Relaxed structures: WCr2

In WCr2, every Cr atom was replaced by V, Mn, Fe or Mo. Each began in the structure of WCr2, and the atoms and the lattice relaxed within its symmetry.

WCr2 (Fd-3m), relaxed in optB86b-vdW (VASP):
{"group": "Fd-3m", "origin": 2, "cell": {"a": 6.749}, "sites": [["Cr", "16d", 0, 0, 0.5], ["W", "8a", 0.125, 0.125, 0.125]]}

WCr2 (Fd-3m), relaxed in r2SCAN+rVV10 (VASP):
{"group": "Fd-3m", "origin": 2, "cell": {"a": 6.73}, "sites": [["Cr", "16d", 0, 0, 0.5], ["W", "8a", 0.125, 0.125, 0.125]]}

WCr2 (Fd-3m), relaxed in HSE06 (our DFT code):
{"group": "Fd-3m", "origin": 2, "cell": {"a": 6.731}, "sites": [["Cr", "16d", 0, 0, 0.5], ["W", "8a", 0.125, 0.125, 0.125]]}

WV2 (Fd-3m), relaxed in optB86b-vdW (VASP):
{"group": "Fd-3m", "origin": 2, "cell": {"a": 6.95}, "sites": [["V", "16d", 0, 0, 0.5], ["W", "8a", 0.125, 0.125, 0.125]]}

WV2 (Fd-3m), relaxed in r2SCAN+rVV10 (VASP):
{"group": "Fd-3m", "origin": 2, "cell": {"a": 6.943}, "sites": [["V", "16d", 0, 0, 0.5], ["W", "8a", 0.125, 0.125, 0.125]]}

WMn2 (Fd-3m), relaxed in optB86b-vdW (VASP):
{"group": "Fd-3m", "origin": 2, "cell": {"a": 6.632}, "sites": [["Mn", "16d", 0, 0, 0.5], ["W", "8a", 0.125, 0.125, 0.125]]}

WFe2 (Fd-3m), spin-polarized, relaxed in r2SCAN (our DFT code) (doubtful):
{"group": "Fd-3m", "origin": 2, "cell": {"a": 6.75}, "sites": [["Fe", "16d", 0, 0, 0.5], ["W", "8a", 0.125, 0.125, 0.125]]}

WFe2 (Fd-3m), spin-polarized, relaxed in PBEsol (our DFT code):
{"group": "Fd-3m", "origin": 2, "cell": {"a": 6.573}, "sites": [["Fe", "16d", 0, 0, 0.5], ["W", "8a", 0.125, 0.125, 0.125]]}

WFe2 (Fd-3m), spin-polarized, relaxed in optB86b-vdW (VASP):
{"group": "Fd-3m", "origin": 2, "cell": {"a": 6.602}, "sites": [["Fe", "16d", 0, 0, 0.5], ["W", "8a", 0.125, 0.125, 0.125]]}

WFe2 (Fd-3m), spin-polarized, relaxed in r2SCAN+rVV10 (VASP):
{"group": "Fd-3m", "origin": 2, "cell": {"a": 6.722}, "sites": [["Fe", "16d", 0, 0, 0.5], ["W", "8a", 0.125, 0.125, 0.125]]}

WFe2 (Fd-3m), spin-polarized, relaxed in HSE06 (our DFT code):
{"group": "Fd-3m", "origin": 2, "cell": {"a": 6.85}, "sites": [["Fe", "16d", 0, 0, 0.5], ["W", "8a", 0.125, 0.125, 0.125]]}

WMo2 (Fd-3m), relaxed in r2SCAN (our DFT code) (doubtful):
{"group": "Fd-3m", "origin": 2, "cell": {"a": 7.288}, "sites": [["Mo", "16d", 0, 0, 0.5], ["W", "8a", 0.125, 0.125, 0.125]]}

WMo2 (Fd-3m), relaxed in PBEsol (our DFT code):
{"group": "Fd-3m", "origin": 2, "cell": {"a": 7.247}, "sites": [["Mo", "16d", 0, 0, 0.5], ["W", "8a", 0.125, 0.125, 0.125]]}

WMo2 (Fd-3m), relaxed in optB86b-vdW (VASP):
{"group": "Fd-3m", "origin": 2, "cell": {"a": 7.278}, "sites": [["Mo", "16d", 0, 0, 0.5], ["W", "8a", 0.125, 0.125, 0.125]]}

WMo2 (Fd-3m), relaxed in r2SCAN+rVV10 (VASP):
{"group": "Fd-3m", "origin": 2, "cell": {"a": 7.272}, "sites": [["Mo", "16d", 0, 0, 0.5], ["W", "8a", 0.125, 0.125, 0.125]]}

WMo2 (Fd-3m), relaxed in HSE06 (our DFT code):
{"group": "Fd-3m", "origin": 2, "cell": {"a": 7.255}, "sites": [["Mo", "16d", 0, 0, 0.5], ["W", "8a", 0.125, 0.125, 0.125]]}

WMo2 (Fd-3m), held on the lattice of WCr2, relaxed in r2SCAN (our DFT code):
{"group": "Fd-3m", "origin": 2, "cell": {"a": 6.764}, "sites": [["Mo", "16d", 0, 0, 0.5], ["W", "8a", 0.125, 0.125, 0.125]]}

WMo2 (Fd-3m), held on the lattice of WCr2, relaxed in PBEsol (our DFT code):
{"group": "Fd-3m", "origin": 2, "cell": {"a": 6.733}, "sites": [["Mo", "16d", 0, 0, 0.5], ["W", "8a", 0.125, 0.125, 0.125]]}

WMo2 (Fd-3m), held on the lattice of WCr2, relaxed in optB86b-vdW (VASP):
{"group": "Fd-3m", "origin": 2, "cell": {"a": 6.749}, "sites": [["Mo", "16d", 0, 0, 0.5], ["W", "8a", 0.125, 0.125, 0.125]]}

WMo2 (Fd-3m), held on the lattice of WCr2, relaxed in r2SCAN+rVV10 (VASP):
{"group": "Fd-3m", "origin": 2, "cell": {"a": 6.73}, "sites": [["Mo", "16d", 0, 0, 0.5], ["W", "8a", 0.125, 0.125, 0.125]]}

WMo2 (Fd-3m), held on the lattice of WCr2, relaxed in HSE06 (our DFT code):
{"group": "Fd-3m", "origin": 2, "cell": {"a": 6.731}, "sites": [["Mo", "16d", 0, 0, 0.5], ["W", "8a", 0.125, 0.125, 0.125]]}
